Crystal record: ZrTiN (Pmn21)

The starting structure is that of Ti2N (P4_2/mnm), with half of the Ti replaced by Zr in one ordered arrangement.

How was it computed?
We optimised the atoms and lattice with plane-wave LDA in Quantum ESPRESSO, keeping the symmetry. For comparison we relaxed it with the machine-learned potential PET-OMat-S.

Computing times, on virtual CPUs of a shared server
Method | k-points | One run
LDA (Quantum ESPRESSO) | 12×7×7 | 81 s on 4 CPUs
PET-OMat-S | n/a | under 1 s on 1 CPU
One run is the wall time to compute the 6-atom cell from scratch, at fixed geometry with those k-points, plus any analysis of its bands, orbitals and charges, which differs between methods.

The density of states is a broadened average over interpolated bands, and can be 20% or more from the value at the Fermi level itself.

Where are the atoms?
{"space_group": "Pmn21 (No. 31)", "abc_angstrom": [3.121, 5.121, 5.097], "angles": [90, 90, 90], "sites": [["N", "2a", 0, 0.777, 0.9944], ["Ti", "2a", 0, 0.0505, 0.2946], ["Zr", "2a", 0, 0.4482, 0.711]]}

What does the calculation predict?
Formation energy (eV/atom): LDA gives −1.539, PET-OMat-S gives −1.278
Volume per atom (Å³): LDA gives 13.58, PET-OMat-S gives 14.34
Bulk modulus (GPa): PET-OMat-S gives 178
Density of states at E_F (states/eV per atom): LDA gives 0.52

It has no band gap in LDA, and the states at the Fermi level are mainly Ti d and Zr d.

What is known of its stability?
At 0 K, PET-OMat-S finds no imaginary vibration in a supercell of 48 atoms.